Monoclinic TaTiVHfS8 from first principles

This crystal was derived from TaV2SnS8 (P2/m; itself made from SnS2 by substitution) by replacing 50% of the V by Ti in an ordered pattern, then replacing Sn by Hf.

Method
r2SCAN+D3(BJ): meta-GGA DFT (VASP), gave the structure
rev-vdW-DF2: plane-wave DFT (VASP), relaxed for itself
SOGGA11: plane-wave DFT (VASP), at the r2SCAN+D3(BJ) geometry

Computing times, on virtual CPUs of a shared Intel Xeon server
Method | k-points | One run
r2SCAN+D3(BJ) (VASP) | 5×9×3 | not given
r2SCAN+D3(BJ) (GPAW) | 5×9×3 | 10 min on 8 CPUs
rev-vdW-DF2 (VASP) | 5×9×3 | not given
SOGGA11 (VASP) | 5×9×3 | not given
HSE06+D3(BJ) (VASP) | 3×5×2 | not given
PBEsol+DMFT (w2dynamics) | 10×6×4 | not given
One run is the wall time to compute the 12-atom cell from scratch, at fixed geometry with those k-points, plus any analysis of its bands, orbitals and charges, which differs between methods. DMFT's k-points and times are for primitive cells, which can have fewer atoms, and one run covers its bands and all the iterations of its loop.

r2SCAN+D3(BJ) tends to overstate a metal's moments. The formation energy's elemental references include the S8 molecule. SOGGA11 is a GGA of the Minnesota family, which keeps the gradient expansion to second order and was otherwise fitted to molecules. The density of states is a broadened average over interpolated bands, and can be 20% or more from the value at the Fermi level itself. The spins were started parallel, and another order may lie lower.

Properties
Property | r2SCAN+D3(BJ) | rev-vdW-DF2 | SOGGA11
Formation energy (eV/atom) | −1.451 | −1.328 | n/a
Spin moment per atom (μB) | 0.16 | 0.12 | 0.13
Volume per atom (Å³) | 19.87 | 19.39 | n/a
Density of states within 0.4 eV of E_F (states/eV per atom) | 0.25 | 0.40 | 0.40

It has no band gap in r2SCAN+D3(BJ). Dynamical mean-field theory (PBEsol+DMFT in w2dynamics; U = 4.9 eV and J = 0.64 eV on V d; a static U of 3 eV on S p) describes the paramagnet at 600 K. Such results depend on U and J, and some true Mott insulators stay metals. The paramagnet is a metal whose quasiparticles are damped, so its mass enhancement is rough. It has a mass enhancement of 3.0 and unscreened d moments of up to 1.7 μB.

Structure
Monoclinic, P2/m (No. 10), with a = 5.993 Å, b = 3.449 Å, c = 11.539 Å, β = 90.0°
S 2n (0.157, 1/2, 0.6238), 2n (0.167, 1/2, 0.1243), 2m (0.323, 0, 0.3733), 2m (0.664, 0, 0.1205)
Ti 1c (0, 0, 1/2)
V 1e (1/2, 1/2, 0)
Hf 1h (1/2, 1/2, 1/2)
Ta 1a (0, 0, 0)